Relaxed structures: Zn4SSe2Te

A uniaxial stress strained Zn4SSe2Te along [001]. Positive strain is tensile. The atoms and the rest of the lattice relaxed, so that the only stress is the imposed one.

Zn4SSe2Te (I-42m), relaxed in AM05+U (VASP):
{"group": "I-42m", "cell": {"a": 5.63, "c": 11.219}, "sites": [["S", "2b", 0, 0, 0.5], ["Se", "4d", 0, 0.5, 0.25], ["Te", "2a", 0, 0, 0], ["Zn", "8i", 0.2291, 0.2291, 0.6263]]}

Zn4SSe2Te (I-42m), relaxed in BEEF-vdW (VASP):
{"group": "I-42m", "cell": {"a": 5.816, "c": 11.597}, "sites": [["S", "2b", 0, 0, 0.5], ["Se", "4d", 0, 0.5, 0.25], ["Te", "2a", 0, 0, 0], ["Zn", "8i", 0.2306, 0.2306, 0.6259]]}

Zn4SSe2Te (I-42m), relaxed in r2SCAN+rVV10+SOC (our DFT code):
{"group": "I-42m", "cell": {"a": 5.684, "c": 11.342}, "sites": [["S", "2b", 0, 0, 0.5], ["Se", "4d", 0, 0.5, 0.25], ["Te", "2a", 0, 0, 0], ["Zn", "8i", 0.2299, 0.2299, 0.6264]]}

Zn4SSe2Te (I-42m), relaxed in r2SCAN0+SOC (our DFT code):
{"group": "I-42m", "cell": {"a": 5.708, "c": 11.389}, "sites": [["S", "2b", 0, 0, 0.5], ["Se", "4d", 0, 0.5, 0.25], ["Te", "2a", 0, 0, 0], ["Zn", "8i", 0.2304, 0.2304, 0.6264]]}

Zn4SSe2Te (I-42m), relaxed in LDA (CP2K):
{"group": "I-42m", "cell": {"a": 5.629, "c": 11.228}, "sites": [["S", "2b", 0, 0, 0.5], ["Se", "4d", 0, 0.5, 0.25], ["Te", "2a", 0, 0, 0], ["Zn", "8i", 0.2295, 0.2295, 0.6263]]}

Zn4SSe2Te (I-42m), -1% uniaxial strain along [001], relaxed in r2SCAN (our DFT code):
{"group": "I-42m", "cell": {"a": 5.732, "c": 11.28}, "sites": [["S", "2b", 0, 0, 0.5], ["Se", "4d", 0, 0.5, 0.25], ["Te", "2a", 0, 0, 0], ["Zn", "8i", 0.2302, 0.2302, 0.6263]]}

Zn4SSe2Te (I-42m), -1% uniaxial strain along [001], relaxed in PBEsol (our DFT code):
{"group": "I-42m", "cell": {"a": 5.696, "c": 11.2}, "sites": [["S", "2b", 0, 0, 0.5], ["Se", "4d", 0, 0.5, 0.25], ["Te", "2a", 0, 0, 0], ["Zn", "8i", 0.2299, 0.2299, 0.6263]]}

Zn4SSe2Te (I-42m), -1% uniaxial strain along [001], relaxed in BEEF-vdW (VASP):
{"group": "I-42m", "cell": {"a": 5.837, "c": 11.481}, "sites": [["S", "2b", 0, 0, 0.5], ["Se", "4d", 0, 0.5, 0.25], ["Te", "2a", 0, 0, 0], ["Zn", "8i", 0.2306, 0.2306, 0.6259]]}

Zn4SSe2Te (I-42m), -1% uniaxial strain along [001], relaxed in r2SCAN+rVV10+SOC (our DFT code):
{"group": "I-42m", "cell": {"a": 5.706, "c": 11.229}, "sites": [["S", "2b", 0, 0, 0.5], ["Se", "4d", 0, 0.5, 0.25], ["Te", "2a", 0, 0, 0], ["Zn", "8i", 0.23, 0.23, 0.6264]]}

Zn4SSe2Te (I-42m), -1% uniaxial strain along [001], relaxed in r2SCAN0+SOC (our DFT code):
{"group": "I-42m", "cell": {"a": 5.73, "c": 11.275}, "sites": [["S", "2b", 0, 0, 0.5], ["Se", "4d", 0, 0.5, 0.25], ["Te", "2a", 0, 0, 0], ["Zn", "8i", 0.2304, 0.2304, 0.6265]]}

Zn4SSe2Te (I-42m), -1% uniaxial strain along [001], relaxed in HSE06 (VASP):
{"group": "I-42m", "cell": {"a": 5.765, "c": 11.341}, "sites": [["S", "2b", 0, 0, 0.5], ["Se", "4d", 0, 0.5, 0.25], ["Te", "2a", 0, 0, 0], ["Zn", "8i", 0.2307, 0.2307, 0.6263]]}

Zn4SSe2Te (I-42m), -1% uniaxial strain along [001], relaxed in LDA (CP2K):
{"group": "I-42m", "cell": {"a": 5.651, "c": 11.116}, "sites": [["S", "2b", 0, 0, 0.5], ["Se", "4d", 0, 0.5, 0.25], ["Te", "2a", 0, 0, 0], ["Zn", "8i", 0.2296, 0.2296, 0.6263]]}

Zn4SSe2Te (I-42m), -2% uniaxial strain along [001], relaxed in r2SCAN (our DFT code):
{"group": "I-42m", "cell": {"a": 5.753, "c": 11.166}, "sites": [["S", "2b", 0, 0, 0.5], ["Se", "4d", 0, 0.5, 0.25], ["Te", "2a", 0, 0, 0], ["Zn", "8i", 0.2303, 0.2303, 0.6263]]}

Zn4SSe2Te (I-42m), -2% uniaxial strain along [001], relaxed in PBEsol (our DFT code):
{"group": "I-42m", "cell": {"a": 5.718, "c": 11.087}, "sites": [["S", "2b", 0, 0, 0.5], ["Se", "4d", 0, 0.5, 0.25], ["Te", "2a", 0, 0, 0], ["Zn", "8i", 0.23, 0.23, 0.6263]]}

Zn4SSe2Te (I-42m), -2% uniaxial strain along [001], relaxed in BEEF-vdW (VASP):
{"group": "I-42m", "cell": {"a": 5.859, "c": 11.365}, "sites": [["S", "2b", 0, 0, 0.5], ["Se", "4d", 0, 0.5, 0.25], ["Te", "2a", 0, 0, 0], ["Zn", "8i", 0.2304, 0.2304, 0.626]]}

Zn4SSe2Te (I-42m), -2% uniaxial strain along [001], relaxed in r2SCAN+rVV10+SOC (our DFT code):
{"group": "I-42m", "cell": {"a": 5.728, "c": 11.116}, "sites": [["S", "2b", 0, 0, 0.5], ["Se", "4d", 0, 0.5, 0.25], ["Te", "2a", 0, 0, 0], ["Zn", "8i", 0.2301, 0.2301, 0.6264]]}

Zn4SSe2Te (I-42m), -2% uniaxial strain along [001], relaxed in r2SCAN0+SOC (our DFT code):
{"group": "I-42m", "cell": {"a": 5.751, "c": 11.161}, "sites": [["S", "2b", 0, 0, 0.5], ["Se", "4d", 0, 0.5, 0.25], ["Te", "2a", 0, 0, 0], ["Zn", "8i", 0.2305, 0.2305, 0.6265]]}

Zn4SSe2Te (I-42m), -2% uniaxial strain along [001], relaxed in HSE06 (VASP):
{"group": "I-42m", "cell": {"a": 5.786, "c": 11.226}, "sites": [["S", "2b", 0, 0, 0.5], ["Se", "4d", 0, 0.5, 0.25], ["Te", "2a", 0, 0, 0], ["Zn", "8i", 0.2307, 0.2307, 0.6263]]}

Zn4SSe2Te (I-42m), -2% uniaxial strain along [001], relaxed in LDA (CP2K):
{"group": "I-42m", "cell": {"a": 5.672, "c": 11.004}, "sites": [["S", "2b", 0, 0, 0.5], ["Se", "4d", 0, 0.5, 0.25], ["Te", "2a", 0, 0, 0], ["Zn", "8i", 0.2296, 0.2296, 0.6264]]}

Zn4SSe2Te (I-42m), -3% uniaxial strain along [001], relaxed in r2SCAN (our DFT code):
{"group": "I-42m", "cell": {"a": 5.776, "c": 11.053}, "sites": [["S", "2b", 0, 0, 0.5], ["Se", "4d", 0, 0.5, 0.25], ["Te", "2a", 0, 0, 0], ["Zn", "8i", 0.2303, 0.2303, 0.6264]]}

Zn4SSe2Te (I-42m), -3% uniaxial strain along [001], relaxed in PBEsol (our DFT code):
{"group": "I-42m", "cell": {"a": 5.74, "c": 10.974}, "sites": [["S", "2b", 0, 0, 0.5], ["Se", "4d", 0, 0.5, 0.25], ["Te", "2a", 0, 0, 0], ["Zn", "8i", 0.23, 0.23, 0.6263]]}

Zn4SSe2Te (I-42m), -3% uniaxial strain along [001], relaxed in AM05+U (VASP):
{"group": "I-42m", "cell": {"a": 5.693, "c": 10.882}, "sites": [["S", "2b", 0, 0, 0.5], ["Se", "4d", 0, 0.5, 0.25], ["Te", "2a", 0, 0, 0], ["Zn", "8i", 0.2292, 0.2292, 0.6264]]}

Zn4SSe2Te (I-42m), -3% uniaxial strain along [001], relaxed in BEEF-vdW (VASP):
{"group": "I-42m", "cell": {"a": 5.881, "c": 11.249}, "sites": [["S", "2b", 0, 0, 0.5], ["Se", "4d", 0, 0.5, 0.25], ["Te", "2a", 0, 0, 0], ["Zn", "8i", 0.2305, 0.2305, 0.626]]}

Zn4SSe2Te (I-42m), -3% uniaxial strain along [001], relaxed in r2SCAN+rVV10+SOC (our DFT code):
{"group": "I-42m", "cell": {"a": 5.751, "c": 11.002}, "sites": [["S", "2b", 0, 0, 0.5], ["Se", "4d", 0, 0.5, 0.25], ["Te", "2a", 0, 0, 0], ["Zn", "8i", 0.2301, 0.2301, 0.6264]]}

Zn4SSe2Te (I-42m), -3% uniaxial strain along [001], relaxed in r2SCAN0+SOC (our DFT code):
{"group": "I-42m", "cell": {"a": 5.773, "c": 11.047}, "sites": [["S", "2b", 0, 0, 0.5], ["Se", "4d", 0, 0.5, 0.25], ["Te", "2a", 0, 0, 0], ["Zn", "8i", 0.2305, 0.2305, 0.6265]]}

Zn4SSe2Te (I-42m), -3% uniaxial strain along [001], relaxed in HSE06 (VASP):
{"group": "I-42m", "cell": {"a": 5.808, "c": 11.111}, "sites": [["S", "2b", 0, 0, 0.5], ["Se", "4d", 0, 0.5, 0.25], ["Te", "2a", 0, 0, 0], ["Zn", "8i", 0.2307, 0.2307, 0.6264]]}

Zn4SSe2Te (I-42m), -3% uniaxial strain along [001], relaxed in LDA (CP2K):
{"group": "I-42m", "cell": {"a": 5.694, "c": 10.891}, "sites": [["S", "2b", 0, 0, 0.5], ["Se", "4d", 0, 0.5, 0.25], ["Te", "2a", 0, 0, 0], ["Zn", "8i", 0.2297, 0.2297, 0.6264]]}

Zn4SSe2Te (I-42m), -3% uniaxial strain along [001], other dimensions held, relaxed in r2SCAN (our DFT code):
{"group": "I-42m", "cell": {"a": 5.711, "c": 11.053}, "sites": [["S", "2b", 0, 0, 0.5], ["Se", "4d", 0, 0.5, 0.25], ["Te", "2a", 0, 0, 0], ["Zn", "8i", 0.2301, 0.2301, 0.6264]]}

Zn4SSe2Te (I-42m), -3% uniaxial strain along [001], other dimensions held, relaxed in PBEsol (our DFT code):
{"group": "I-42m", "cell": {"a": 5.675, "c": 10.974}, "sites": [["S", "2b", 0, 0, 0.5], ["Se", "4d", 0, 0.5, 0.25], ["Te", "2a", 0, 0, 0], ["Zn", "8i", 0.2298, 0.2298, 0.6263]]}

Zn4SSe2Te (I-42m), -3% uniaxial strain along [001], other dimensions held, relaxed in BEEF-vdW (VASP):
{"group": "I-42m", "cell": {"a": 5.816, "c": 11.249}, "sites": [["S", "2b", 0, 0, 0.5], ["Se", "4d", 0, 0.5, 0.25], ["Te", "2a", 0, 0, 0], ["Zn", "8i", 0.2303, 0.2303, 0.626]]}

Zn4SSe2Te (I-42m), -3% uniaxial strain along [001], other dimensions held, relaxed in r2SCAN+rVV10+SOC (our DFT code):
{"group": "I-42m", "cell": {"a": 5.684, "c": 11.002}, "sites": [["S", "2b", 0, 0, 0.5], ["Se", "4d", 0, 0.5, 0.25], ["Te", "2a", 0, 0, 0], ["Zn", "8i", 0.2299, 0.2299, 0.6265]]}

Zn4SSe2Te (I-42m), -3% uniaxial strain along [001], other dimensions held, relaxed in r2SCAN0+SOC (our DFT code):
{"group": "I-42m", "cell": {"a": 5.708, "c": 11.047}, "sites": [["S", "2b", 0, 0, 0.5], ["Se", "4d", 0, 0.5, 0.25], ["Te", "2a", 0, 0, 0], ["Zn", "8i", 0.2303, 0.2303, 0.6266]]}

Zn4SSe2Te (I-42m), -3% uniaxial strain along [001], other dimensions held, relaxed in HSE06 (VASP):
{"group": "I-42m", "cell": {"a": 5.744, "c": 11.111}, "sites": [["S", "2b", 0, 0, 0.5], ["Se", "4d", 0, 0.5, 0.25], ["Te", "2a", 0, 0, 0], ["Zn", "8i", 0.2305, 0.2305, 0.6264]]}

Zn4SSe2Te (I-42m), -3% uniaxial strain along [001], other dimensions held, relaxed in LDA (CP2K):
{"group": "I-42m", "cell": {"a": 5.63, "c": 10.891}, "sites": [["S", "2b", 0, 0, 0.5], ["Se", "4d", 0, 0.5, 0.25], ["Te", "2a", 0, 0, 0], ["Zn", "8i", 0.2295, 0.2295, 0.6264]]}
